Relaxed structures: La2ZrO2

In La2ZrO2, every La atom was replaced by Y or Pr. Each began in the structure of La2ZrO2, and the atoms and the lattice relaxed within its symmetry.

La2ZrO2 (I4/mmm), unstable to distortion according to a learned potential, relaxed in PBEsol (VASP):
{"group": "I4/mmm", "cell": {"a": 3.919, "c": 15.706}, "sites": [["La", "4e", 0, 0, 0.3304], ["O", "4d", 0, 0.5, 0.25], ["Zr", "2a", 0, 0, 0]]}

Y2ZrO2 (I4/mmm), unstable to distortion according to a learned potential, relaxed in LDA (GPAW):
{"group": "I4/mmm", "cell": {"a": 3.698, "c": 14.896}, "sites": [["O", "4d", 0, 0.5, 0.25], ["Y", "4e", 0, 0, 0.3256], ["Zr", "2a", 0, 0, 0]]}

Y2ZrO2 (I4/mmm), unstable to distortion according to a learned potential, relaxed in r2SCAN (our DFT code):
{"group": "I4/mmm", "cell": {"a": 3.771, "c": 15.606}, "sites": [["O", "4d", 0, 0.5, 0.25], ["Y", "4e", 0, 0, 0.3229], ["Zr", "2a", 0, 0, 0]]}

Y2ZrO2 (I4/mmm), unstable to distortion according to a learned potential, relaxed in HSE06 (our DFT code):
{"group": "I4/mmm", "cell": {"a": 3.757, "c": 15.721}, "sites": [["O", "4d", 0, 0.5, 0.25], ["Y", "4e", 0, 0, 0.3221], ["Zr", "2a", 0, 0, 0]]}

Pr2ZrO2 (I4/mmm), spin-polarized, unstable to distortion according to a learned potential, relaxed in r2SCAN (our DFT code) (doubtful: it relaxed to a cell whose proportions differ from the given one's by over 8%):
{"group": "I4/mmm", "cell": {"a": 3.931, "c": 15.747}, "sites": [["O", "4d", 0, 0.5, 0.25], ["Pr", "4e", 0, 0, 0.3265], ["Zr", "2a", 0, 0, 0]]}

Pr2ZrO2 (I4/mmm), spin-polarized, unstable to distortion according to a learned potential, relaxed in HSE06 (our DFT code) (doubtful: it relaxed to a cell whose proportions differ from the given one's by over 8%):
{"group": "I4/mmm", "cell": {"a": 3.923, "c": 15.959}, "sites": [["O", "4d", 0, 0.5, 0.25], ["Pr", "4e", 0, 0, 0.3255], ["Zr", "2a", 0, 0, 0]]}

Y2ZrO2 (I4/mmm), held on the lattice of La2ZrO2, relaxed in PBEsol (VASP) (doubtful):
{"group": "I4/mmm", "cell": {"a": 3.921, "c": 15.676}, "sites": [["O", "4d", 0, 0.5, 0.25], ["Y", "4e", 0, 0, 0.3186], ["Zr", "2a", 0, 0, 0]]}

Y2ZrO2 (I4/mmm), held on the lattice of La2ZrO2, relaxed in r2SCAN (our DFT code):
{"group": "I4/mmm", "cell": {"a": 3.977, "c": 16.354}, "sites": [["O", "4d", 0, 0.5, 0.25], ["Y", "4e", 0, 0, 0.3158], ["Zr", "2a", 0, 0, 0]]}

Y2ZrO2 (I4/mmm), held on the lattice of La2ZrO2, relaxed in HSE06 (our DFT code):
{"group": "I4/mmm", "cell": {"a": 3.957, "c": 16.738}, "sites": [["O", "4d", 0, 0.5, 0.25], ["Y", "4e", 0, 0, 0.3146], ["Zr", "2a", 0, 0, 0]]}
